Computed properties of MoFe2Ni5 (I4/mmm)

This crystal was built from CrFe2Ni5 (I4/mmm) by replacing Cr by Mo.

How was it computed?
Our DFT code relaxed the cell in PBEsol, with our DFT code's soft PAW datasets, plane waves to 420 eV, Gaussian smearing of 0.1 eV. A copy was also relaxed with the machine-learned potential PET-OMat-S.

Computing times, on virtual CPUs of a shared AMD EPYC server
Method | k-points | One run
PBEsol (our DFT code) | 10×10×10 | 97 s on 1 CPU
SCAN+rVV10 (VASP) | 10×10×10 | not given
r2SCAN (our DFT code) | 10×10×10 | 90 s on 1 CPU
PET-OMat-S | n/a | under 1 s on 1 CPU
PBEsol+DMFT (w2dynamics) | 12×12×12 | not given
One run is the wall time to compute the 8-atom cell from scratch, at fixed geometry with those k-points, plus any analysis of its bands, orbitals and charges, which differs between methods. DMFT's k-points and times are for primitive cells, which can have fewer atoms, and one run covers its bands and all the iterations of its loop.

Bulk MoFe2Ni5 was computed with parallel spins. At its relaxed geometry under PBEsol, the lower of two antiparallel starts ends about 25 meV per magnetic atom higher, and no other order was tried.

What does the calculation predict?
Property | Method and value
Formation energy (eV/atom) | PET-OMat-S gives 0.032
Volume per atom (Å³) | PET-OMat-S gives 11.56
Bulk modulus (GPa) | PET-OMat-S gives 187

The hybrid HSE06 in our DFT code has no result, as it relaxes the parent to another structure. Dynamical mean-field theory (PBEsol+DMFT in w2dynamics; U = 6.6 eV and J = 0.82 eV on Fe d; U = 3.2 eV and J = 0.53 eV on Mo d; U = 8.5 eV and J = 0.93 eV on Ni d) describes the paramagnet at 600 K. Such results depend on U and J. The paramagnet is a bad metal, in which d electrons of Fe scatter too strongly to form quasiparticles, so it has no mass enhancement. It has unscreened d moments of up to 1.7 μB.

What is known of its stability?
At 0 K, PBEsol finds no imaginary vibration at the zone centre. In PBEsol it is unstable against its elements.

Where are the atoms?
Tetragonal, I4/mmm (No. 139), with a = 4.972 Å, c = 7.210 Å
Mo 2a (0, 0, 0)
Fe 4c (0, 1/2, 0)
Ni 2b (0, 0, 1/2), 8f (1/4, 1/4, 1/4)